Relaxed structures: Pd20Te7

In Pd20Te7, one Pd atom in 20 (site 1 of 4) was replaced by Al, Ga or Mo. All runs used one cell of 27 atoms, in which the atoms and the lattice relaxed.

Al substituting for Pd (site 1 of 4) in Pd20Te7 (R-3), 1 in 20, relaxed in r2SCAN:
{"group": "R3", "cell": {"a": 12.036, "c": 11.277}, "sites": [["Al", "3a", 0, 0, 0.6189], ["Pd", "3a", 0, 0, 0.4022], ["Pd", "9b", 0.0193, 0.8634, 0.1813], ["Pd", "9b", 0.0215, 0.2186, 0.5538], ["Pd", "9b", 0.0749, 0.588, 0.5951], ["Pd", "9b", 0.1088, 0.3984, 0.744], ["Pd", "9b", 0.1195, 0.6981, 0.1278], ["Pd", "9b", 0.1614, 0.0448, 0.7908], ["Te", "3a", 0, 0, 0.9884], ["Te", "9b", 0.0415, 0.7757, 0.6886], ["Te", "9b", 0.1252, 0.4454, 0.9821]]}

Al substituting for Pd (site 1 of 4) in Pd20Te7 (R-3), 1 in 20, relaxed in PBEsol:
{"group": "R3", "cell": {"a": 11.899, "c": 11.163}, "sites": [["Al", "3a", 0, 0, 0.6191], ["Pd", "3a", 0, 0, 0.4], ["Pd", "9b", 0.0195, 0.8616, 0.183], ["Pd", "9b", 0.0207, 0.2214, 0.553], ["Pd", "9b", 0.0733, 0.5886, 0.5959], ["Pd", "9b", 0.1129, 0.4027, 0.7404], ["Pd", "9b", 0.1196, 0.6956, 0.1269], ["Pd", "9b", 0.1638, 0.0433, 0.7938], ["Te", "3a", 0, 0, 0.9904], ["Te", "9b", 0.0396, 0.7758, 0.6889], ["Te", "9b", 0.1222, 0.4454, 0.9816]]}

Al substituting for Pd (site 1 of 4) in Pd20Te7 (R-3), 1 in 20, relaxed in HSE06:
{"group": "R3", "cell": {"a": 11.983, "c": 11.208}, "sites": [["Al", "3a", 0, 0, 0.6179], ["Pd", "3a", 0, 0, 0.4023], ["Pd", "9b", 0.0155, 0.2187, 0.5523], ["Pd", "9b", 0.0213, 0.8629, 0.1864], ["Pd", "9b", 0.0699, 0.8133, 0.9292], ["Pd", "9b", 0.1131, 0.6897, 0.1263], ["Pd", "9b", 0.1144, 0.4052, 0.7391], ["Pd", "9b", 0.1612, 0.0411, 0.792], ["Te", "3a", 0, 0, 0.9914], ["Te", "9b", 0.0431, 0.7827, 0.6886], ["Te", "9b", 0.1292, 0.4423, 0.9822]]}

Ga substituting for Pd (site 1 of 4) in Pd20Te7 (R-3), 1 in 20, relaxed in r2SCAN:
{"group": "R3", "cell": {"a": 12.052, "c": 11.26}, "sites": [["Ga", "3a", 0, 0, 0.6202], ["Pd", "3a", 0, 0, 0.4023], ["Pd", "9b", 0.0187, 0.8636, 0.1806], ["Pd", "9b", 0.0219, 0.2206, 0.5542], ["Pd", "9b", 0.0738, 0.5852, 0.5941], ["Pd", "9b", 0.1078, 0.3977, 0.7448], ["Pd", "9b", 0.12, 0.6993, 0.1274], ["Pd", "9b", 0.1641, 0.0482, 0.7923], ["Te", "3a", 0, 0, 0.987], ["Te", "9b", 0.0426, 0.7736, 0.688], ["Te", "9b", 0.1241, 0.4463, 0.9821]]}

Ga substituting for Pd (site 1 of 4) in Pd20Te7 (R-3), 1 in 20, relaxed in PBEsol:
{"group": "R3", "cell": {"a": 11.915, "c": 11.138}, "sites": [["Ga", "3a", 0, 0, 0.6218], ["Pd", "3a", 0, 0, 0.4013], ["Pd", "9b", 0.0195, 0.8621, 0.1828], ["Pd", "9b", 0.0201, 0.2225, 0.5531], ["Pd", "9b", 0.0722, 0.5874, 0.5949], ["Pd", "9b", 0.1131, 0.403, 0.7399], ["Pd", "9b", 0.1191, 0.6956, 0.126], ["Pd", "9b", 0.167, 0.0457, 0.7961], ["Te", "3a", 0, 0, 0.9897], ["Te", "9b", 0.0402, 0.7751, 0.6881], ["Te", "9b", 0.1219, 0.4457, 0.9816]]}

Ga substituting for Pd (site 1 of 4) in Pd20Te7 (R-3), 1 in 20, relaxed in HSE06:
{"group": "R3", "cell": {"a": 11.99, "c": 11.201}, "sites": [["Ga", "3a", 0, 0, 0.6182], ["Pd", "3a", 0, 0, 0.4016], ["Pd", "9b", 0.0155, 0.222, 0.5517], ["Pd", "9b", 0.0217, 0.8632, 0.187], ["Pd", "9b", 0.07, 0.8128, 0.929], ["Pd", "9b", 0.1127, 0.6894, 0.1261], ["Pd", "9b", 0.116, 0.4066, 0.7383], ["Pd", "9b", 0.1632, 0.0417, 0.7937], ["Te", "3a", 0, 0, 0.9914], ["Te", "9b", 0.0434, 0.7824, 0.6886], ["Te", "9b", 0.1286, 0.4417, 0.982]]}

Mo substituting for Pd (site 1 of 4) in Pd20Te7 (R-3), 1 in 20, relaxed in r2SCAN:
{"group": "R3", "cell": {"a": 11.938, "c": 11.344}, "sites": [["Mo", "3a", 0, 0, 0.6167], ["Pd", "3a", 0, 0, 0.3822], ["Pd", "9b", 0.0013, 0.2286, 0.5411], ["Pd", "9b", 0.0353, 0.8619, 0.1824], ["Pd", "9b", 0.0487, 0.7873, 0.9368], ["Pd", "9b", 0.1124, 0.6691, 0.1233], ["Pd", "9b", 0.13, 0.406, 0.7279], ["Pd", "9b", 0.1686, 0.0279, 0.8188], ["Te", "3a", 0, 0, 0.0058], ["Te", "9b", 0.0286, 0.8019, 0.6899], ["Te", "9b", 0.1348, 0.4321, 0.9783]]}

Mo substituting for Pd (site 1 of 4) in Pd20Te7 (R-3), 1 in 20, relaxed in PBEsol:
{"group": "R3", "cell": {"a": 11.836, "c": 11.158}, "sites": [["Mo", "3a", 0, 0, 0.6231], ["Pd", "3a", 0, 0, 0.3864], ["Pd", "9b", 0.01, 0.7797, 0.4556], ["Pd", "9b", 0.0335, 0.8548, 0.1889], ["Pd", "9b", 0.0455, 0.7929, 0.9395], ["Pd", "9b", 0.1133, 0.4328, 0.2114], ["Pd", "9b", 0.1318, 0.4169, 0.7231], ["Pd", "9b", 0.1774, 0.4771, 0.4741], ["Te", "3a", 0, 0, 0.0013], ["Te", "9b", 0.0352, 0.8052, 0.6919], ["Te", "9b", 0.1384, 0.4336, 0.9786]]}

Mo substituting for Pd (site 1 of 4) in Pd20Te7 (R-3), 1 in 20, relaxed in HSE06:
{"group": "R3", "cell": {"a": 11.912, "c": 11.219}, "sites": [["Mo", "3a", 0, 0, 0.6201], ["Pd", "3a", 0, 0, 0.3851], ["Pd", "9b", 0.008, 0.7799, 0.4529], ["Pd", "9b", 0.0353, 0.8632, 0.1841], ["Pd", "9b", 0.0487, 0.7891, 0.9361], ["Pd", "9b", 0.1106, 0.4335, 0.2117], ["Pd", "9b", 0.129, 0.4074, 0.7279], ["Pd", "9b", 0.1729, 0.0311, 0.8156], ["Te", "3a", 0, 0, 0.0045], ["Te", "9b", 0.0332, 0.8052, 0.6875], ["Te", "9b", 0.1388, 0.4328, 0.9811]]}
